Relaxed structures: IrGe

Hydrostatic pressure was applied to IrGe. The atoms and the lattice relaxed at each pressure.

IrGe (Pnma), relaxed in WC (GPAW):
{"group": "Pnma", "cell": {"a": 5.555, "b": 3.583, "c": 6.247}, "sites": [["Ge", "4c", 0.191, 0.25, 0.4204], ["Ir", "4c", 0.0037, 0.25, 0.794]]}

IrGe (Pnma), relaxed in LDA (SIESTA):
{"group": "Pnma", "cell": {"a": 5.556, "b": 3.537, "c": 6.228}, "sites": [["Ge", "4c", 0.188, 0.25, 0.4214], ["Ir", "4c", 0.005, 0.25, 0.7979]]}

IrGe (Pnma), at 3 GPa, relaxed in r2SCAN (VASP):
{"group": "Pnma", "cell": {"a": 5.563, "b": 3.552, "c": 6.248}, "sites": [["Ge", "4c", 0.1924, 0.25, 0.422], ["Ir", "4c", 0.0036, 0.25, 0.7921]]}

IrGe (Pnma), at 3 GPa, relaxed in PBEsol (VASP):
{"group": "Pnma", "cell": {"a": 5.547, "b": 3.529, "c": 6.22}, "sites": [["Ge", "4c", 0.1891, 0.25, 0.4223], ["Ir", "4c", 0.0061, 0.25, 0.796]]}

IrGe (Pnma), at 6 GPa, relaxed in r2SCAN (VASP):
{"group": "Pnma", "cell": {"a": 5.571, "b": 3.479, "c": 6.264}, "sites": [["Ge", "4c", 0.1901, 0.25, 0.4258], ["Ir", "4c", 0.005, 0.25, 0.7943]]}

IrGe (Pnma), at 6 GPa, relaxed in PBEsol (VASP):
{"group": "Pnma", "cell": {"a": 5.555, "b": 3.46, "c": 6.235}, "sites": [["Ge", "4c", 0.188, 0.25, 0.4258], ["Ir", "4c", 0.007, 0.25, 0.7972]]}

IrGe (Pnma), at 9 GPa, relaxed in r2SCAN (VASP):
{"group": "Pnma", "cell": {"a": 5.568, "b": 3.434, "c": 6.259}, "sites": [["Ge", "4c", 0.1888, 0.25, 0.4276], ["Ir", "4c", 0.0058, 0.25, 0.7955]]}

IrGe (Pnma), at 9 GPa, relaxed in PBEsol (VASP):
{"group": "Pnma", "cell": {"a": 5.56, "b": 3.403, "c": 6.246}, "sites": [["Ge", "4c", 0.1873, 0.25, 0.4285], ["Ir", "4c", 0.0074, 0.25, 0.7979]]}

IrGe (Pnma), at 12 GPa, relaxed in r2SCAN (VASP):
{"group": "Pnma", "cell": {"a": 5.566, "b": 3.39, "c": 6.257}, "sites": [["Ge", "4c", 0.1879, 0.25, 0.4294], ["Ir", "4c", 0.0064, 0.25, 0.7965]]}

IrGe (Pnma), at 12 GPa, relaxed in PBEsol (VASP):
{"group": "Pnma", "cell": {"a": 5.564, "b": 3.351, "c": 6.255}, "sites": [["Ge", "4c", 0.1868, 0.25, 0.4308], ["Ir", "4c", 0.0077, 0.25, 0.7985]]}

IrGe (Pnma), at 12 GPa, relaxed in WC (GPAW):
{"group": "Pnma", "cell": {"a": 5.544, "b": 3.407, "c": 6.216}, "sites": [["Ge", "4c", 0.1863, 0.25, 0.4276], ["Ir", "4c", 0.0074, 0.25, 0.7987]]}

IrGe (Pnma), at 12 GPa, relaxed in SOGGA (VASP):
{"group": "Pnma", "cell": {"a": 5.572, "b": 3.296, "c": 6.275}, "sites": [["Ge", "4c", 0.186, 0.25, 0.4335], ["Ir", "4c", 0.0077, 0.25, 0.7992]]}

IrGe (Pnma), at 12 GPa, relaxed in LDA (SIESTA):
{"group": "Pnma", "cell": {"a": 5.564, "b": 3.33, "c": 6.248}, "sites": [["Ge", "4c", 0.1857, 0.25, 0.431], ["Ir", "4c", 0.007, 0.25, 0.8002]]}
